Relaxed structures: Na3SbAs2Cl2

In Na3SbAs2Cl2 at 3 GPa, every Na atom was replaced by Li, K or Ag. Each began in the structure of Na3SbAs2Cl2, and the atoms and the lattice relaxed at 3 GPa within its symmetry.

Li3SbAs2Cl2 (Fmm2), at 3 GPa, relaxed in PBEsol (VASP):
{"group": "Fmm2", "cell": {"a": 7.93, "b": 10.833, "c": 6.852}, "sites": [["As", "8d", 0.2248, 0, 0.8738], ["Cl", "8c", 0, 0.2415, 0.6174], ["Li", "4a", 0, 0, 0.6031], ["Li", "8b", 0.25, 0.25, 0.3709], ["Sb", "4a", 0, 0, 0.1727]]}

K3SbAs2Cl2 (Fmm2), at 3 GPa, relaxed in PBEsol (VASP):
{"group": "Fmm2", "cell": {"a": 10.187, "b": 12.019, "c": 6.692}, "sites": [["As", "8d", 0.217, 0, 0.205], ["Cl", "8c", 0, 0.2132, 0.7652], ["K", "4a", 0, 0, 0.5394], ["K", "8b", 0.25, 0.25, 0.4938], ["Sb", "4a", 0, 0, 0.0326]]}

Ag3SbAs2Cl2 (Fmm2), at 3 GPa, relaxed in PBEsol (VASP):
{"group": "Fmm2", "cell": {"a": 9.489, "b": 10.466, "c": 6.304}, "sites": [["Ag", "4a", 0, 0, 0.6417], ["Ag", "8b", 0.25, 0.25, 0.3774], ["As", "8d", 0.2417, 0, 0.3693], ["Cl", "8c", 0, 0.2496, 0.6204], ["Sb", "4a", 0, 0, 0.1241]]}
